Relaxed structures: Co2PtNiSi4

Biaxial strain was applied to Co2PtNiSi4 in the (010) plane. Positive strain is tensile. Indices refer to the conventional cell of the ordered crystal (Pm). The atoms and the rest of the lattice relaxed, so that the only stress is the imposed one.

Co2PtNiSi4 (Pm), relaxed in vdW-DF-C09 (SIESTA):
{"group": "Pm", "cell": {"a": 5.22, "b": 3.311, "c": 5.826, "beta": 90.22}, "sites": [["Co", "1a", 0.0042, 0, 0.199], ["Co", "1b", 0.4953, 0.5, 0.6926], ["Ni", "1a", 0.512, 0, 0.3064], ["Pt", "1b", 0.9946, 0.5, 0.8084], ["Si", "1a", 0.1932, 0, 0.5623], ["Si", "1a", 0.6652, 0, 0.9277], ["Si", "1b", 0.3191, 0.5, 0.091], ["Si", "1b", 0.8164, 0.5, 0.4125]]}

Co2PtNiSi4 (Pm), -1% biaxial strain in the (010) plane, relaxed in PBEsol (VASP):
{"group": "Pm", "cell": {"a": 5.119, "b": 3.358, "c": 5.732, "beta": 90.23}, "sites": [["Co", "1a", 0.0057, 0, 0.198], ["Co", "1b", 0.4938, 0.5, 0.6945], ["Ni", "1a", 0.5133, 0, 0.3064], ["Pt", "1b", 0.9933, 0.5, 0.8077], ["Si", "1a", 0.1923, 0, 0.5651], ["Si", "1a", 0.664, 0, 0.9248], ["Si", "1b", 0.3202, 0.5, 0.0951], ["Si", "1b", 0.8175, 0.5, 0.4084]]}

Co2PtNiSi4 (Pm), -1% biaxial strain in the (010) plane, relaxed in vdW-DF-C09 (SIESTA):
{"group": "Pm", "cell": {"a": 5.166, "b": 3.362, "c": 5.765, "beta": 90.22}, "sites": [["Co", "1a", 0.0054, 0, 0.1984], ["Co", "1b", 0.4941, 0.5, 0.693], ["Ni", "1a", 0.5131, 0, 0.3068], ["Pt", "1b", 0.9936, 0.5, 0.8084], ["Si", "1a", 0.1922, 0, 0.5652], ["Si", "1a", 0.6641, 0, 0.9249], ["Si", "1b", 0.3205, 0.5, 0.0942], ["Si", "1b", 0.8171, 0.5, 0.4091]]}

Co2PtNiSi4 (Pm), +1% biaxial strain in the (010) plane, relaxed in PBEsol (VASP):
{"group": "Pm", "cell": {"a": 5.222, "b": 3.258, "c": 5.848, "beta": 90.23}, "sites": [["Co", "1a", 0.0036, 0, 0.1992], ["Co", "1b", 0.4957, 0.5, 0.6934], ["Ni", "1a", 0.5115, 0, 0.3059], ["Pt", "1b", 0.9948, 0.5, 0.8077], ["Si", "1a", 0.1944, 0, 0.5597], ["Si", "1a", 0.666, 0, 0.9302], ["Si", "1b", 0.3174, 0.5, 0.0889], ["Si", "1b", 0.8164, 0.5, 0.4149]]}

Co2PtNiSi4 (Pm), +1% biaxial strain in the (010) plane, relaxed in vdW-DF-C09 (SIESTA):
{"group": "Pm", "cell": {"a": 5.27, "b": 3.263, "c": 5.881, "beta": 90.22}, "sites": [["Co", "1a", 0.0033, 0, 0.1995], ["Co", "1b", 0.4962, 0.5, 0.6921], ["Ni", "1a", 0.5113, 0, 0.3062], ["Pt", "1b", 0.9951, 0.5, 0.8085], ["Si", "1a", 0.1942, 0, 0.5598], ["Si", "1a", 0.6661, 0, 0.9303], ["Si", "1b", 0.3178, 0.5, 0.0881], ["Si", "1b", 0.8159, 0.5, 0.4155]]}

Co2PtNiSi4 (Pm), +2% biaxial strain in the (010) plane, relaxed in PBEsol (VASP):
{"group": "Pm", "cell": {"a": 5.274, "b": 3.203, "c": 5.906, "beta": 90.23}, "sites": [["Co", "1a", 0.0028, 0, 0.1999], ["Co", "1b", 0.4966, 0.5, 0.6927], ["Ni", "1a", 0.5109, 0, 0.3055], ["Pt", "1b", 0.9955, 0.5, 0.8078], ["Si", "1a", 0.1954, 0, 0.5568], ["Si", "1a", 0.6667, 0, 0.9329], ["Si", "1b", 0.3161, 0.5, 0.0861], ["Si", "1b", 0.816, 0.5, 0.4184]]}

Co2PtNiSi4 (Pm), +2% biaxial strain in the (010) plane, relaxed in vdW-DF-C09 (SIESTA):
{"group": "Pm", "cell": {"a": 5.323, "b": 3.209, "c": 5.939, "beta": 90.22}, "sites": [["Co", "1a", 0.0022, 0, 0.2], ["Co", "1b", 0.4971, 0.5, 0.6915], ["Ni", "1a", 0.5107, 0, 0.3058], ["Pt", "1b", 0.996, 0.5, 0.8084], ["Si", "1a", 0.1954, 0, 0.557], ["Si", "1a", 0.6668, 0, 0.9329], ["Si", "1b", 0.3164, 0.5, 0.0854], ["Si", "1b", 0.8153, 0.5, 0.4189]]}

Co2PtNiSi4 (Pm), +2% biaxial strain in the (010) plane, other dimensions held, relaxed in PBEsol (VASP):
{"group": "Pm", "cell": {"a": 5.274, "b": 3.311, "c": 5.906, "beta": 90.23}, "sites": [["Co", "1a", 0.0025, 0, 0.2007], ["Co", "1b", 0.4969, 0.5, 0.6952], ["Ni", "1a", 0.5098, 0, 0.3042], ["Pt", "1b", 0.996, 0.5, 0.8065], ["Si", "1a", 0.1948, 0, 0.561], ["Si", "1a", 0.6683, 0, 0.9295], ["Si", "1b", 0.3164, 0.5, 0.0883], ["Si", "1b", 0.8153, 0.5, 0.4147]]}

Co2PtNiSi4 (Pm), +2% biaxial strain in the (010) plane, other dimensions held, relaxed in vdW-DF-C09 (SIESTA):
{"group": "Pm", "cell": {"a": 5.323, "b": 3.314, "c": 5.939, "beta": 90.22}, "sites": [["Co", "1a", 0.002, 0, 0.2009], ["Co", "1b", 0.4974, 0.5, 0.6936], ["Ni", "1a", 0.5097, 0, 0.3046], ["Pt", "1b", 0.9964, 0.5, 0.8073], ["Si", "1a", 0.1948, 0, 0.5612], ["Si", "1a", 0.6683, 0, 0.9297], ["Si", "1b", 0.3167, 0.5, 0.0877], ["Si", "1b", 0.8147, 0.5, 0.4151]]}
